Relaxed structures: BrCl

In BrCl, a fraction x of the Cl atoms was replaced by I. Every composition used one cell of 8 atoms with 4 of these sites, and the atoms and the lattice relaxed.

BrCl (Cmcm), relaxed in rVV10 (VASP):
{"group": "Cmcm", "cell": {"a": 6.482, "b": 4.444, "c": 7.906}, "sites": [["Br", "4a", 0, 0, 0], ["Cl", "4c", 0, 0.3243, 0.25]]}

BrCl (Cmcm), relaxed in LDA (our DFT code):
{"group": "Cmcm", "cell": {"a": 6.233, "b": 4.264, "c": 7.701}, "sites": [["Br", "4a", 0, 0, 0], ["Cl", "4c", 0, 0.3261, 0.25]]}

BrCl (Cmcm), relaxed in r2SCAN+D3(BJ) (our DFT code):
{"group": "Cmcm", "cell": {"a": 6.49, "b": 4.632, "c": 7.706}, "sites": [["Br", "4a", 0, 0, 0], ["Cl", "4c", 0, 0.3081, 0.25]]}

BrCl (Cmcm), relaxed in HSE06+D3(BJ) (our DFT code) (doubtful: it relaxed to a cell whose proportions differ from the given one's by over 8%):
{"group": "Cmcm", "cell": {"a": 6.532, "b": 4.665, "c": 7.63}, "sites": [["Br", "4a", 0, 0, 0], ["Cl", "4c", 0, 0.3019, 0.25]]}

Br4ICl3 (Imm2), relaxed in LDA (our DFT code):
{"group": "Imm2", "cell": {"a": 6.447, "b": 15.993, "c": 4.251}, "sites": [["Br", "4d", 0, 0.1229, 0.0153], ["Br", "4d", 0, 0.3704, 0.9925], ["Cl", "2a", 0, 0, 0.682], ["Cl", "4d", 0, 0.2408, 0.3394], ["I", "2b", 0, 0.5, 0.6236]]}

Br4ICl3 (Imm2), relaxed in HSE06+D3(BJ) (our DFT code) (doubtful: it relaxed to a cell whose proportions differ from the given one's by over 8%):
{"group": "Imm2", "cell": {"a": 6.591, "b": 15.758, "c": 4.704}, "sites": [["Br", "4d", 0, 0.1242, 0.0123], ["Br", "4d", 0, 0.3724, 0.9925], ["Cl", "2a", 0, 0, 0.698], ["Cl", "4d", 0, 0.2391, 0.3158], ["I", "2b", 0, 0.5, 0.6609]]}

Br2ICl (C2/m), relaxed in LDA (our DFT code):
{"group": "C2/m", "cell": {"a": 17.201, "b": 6.583, "c": 4.228, "beta": 103.59}, "sites": [["Br", "2a", 0, 0, 0], ["Br", "2d", 0, 0.5, 0.5], ["Br", "4i", 0.2426, 0.5, 0.7196], ["Cl", "4i", 0.1153, 0.5, 0.9394], ["I", "4i", 0.1308, 0, 0.5122]]}

Br2ICl (C2/m), relaxed in HSE06+D3(BJ) (our DFT code) (doubtful: it relaxed to a cell whose proportions differ from the given one's by over 8%):
{"group": "C2/m", "cell": {"a": 17.02, "b": 6.659, "c": 4.71, "beta": 105.71}, "sites": [["Br", "2a", 0, 0, 0], ["Br", "2d", 0, 0.5, 0.5], ["Br", "4i", 0.246, 0.5, 0.7289], ["Cl", "4i", 0.1145, 0.5, 0.9221], ["I", "4i", 0.131, 0, 0.4777]]}

Br4I3Cl (Imm2), relaxed in LDA (our DFT code):
{"group": "Imm2", "cell": {"a": 6.741, "b": 17.147, "c": 4.278}, "sites": [["Br", "4d", 0, 0.1193, 0.0087], ["Br", "4d", 0, 0.3723, 0.9836], ["Cl", "2a", 0, 0, 0.6679], ["I", "2b", 0, 0.5, 0.6112], ["I", "4d", 0, 0.243, 0.3681]]}

Br4I3Cl (Imm2), relaxed in HSE06+D3(BJ) (our DFT code) (doubtful: it relaxed to a cell whose proportions differ from the given one's by over 8%):
{"group": "Imm2", "cell": {"a": 6.803, "b": 16.555, "c": 4.827}, "sites": [["Br", "4d", 0, 0.1207, 0.9946], ["Br", "4d", 0, 0.3742, 0.0104], ["Cl", "2a", 0, 0, 0.3174], ["I", "2b", 0, 0.5, 0.3538], ["I", "4d", 0, 0.2425, 0.6594]]}

BrI (Cmcm), relaxed in rVV10 (VASP):
{"group": "Cmcm", "cell": {"a": 7.042, "b": 4.657, "c": 8.954}, "sites": [["Br", "4a", 0, 0, 0], ["I", "4c", 0, 0.3657, 0.25]]}

BrI (Cmcm), relaxed in LDA (our DFT code):
{"group": "Cmcm", "cell": {"a": 6.834, "b": 4.314, "c": 8.848}, "sites": [["Br", "4a", 0, 0, 0], ["I", "4c", 0, 0.3718, 0.25]]}

BrI (Cmcm), relaxed in HSE06+D3(BJ) (our DFT code) (doubtful: it relaxed to a cell whose proportions differ from the given one's by over 8%):
{"group": "Cmcm", "cell": {"a": 6.861, "b": 4.927, "c": 8.442}, "sites": [["Br", "4a", 0, 0, 0], ["I", "4c", 0, 0.3453, 0.25]]}
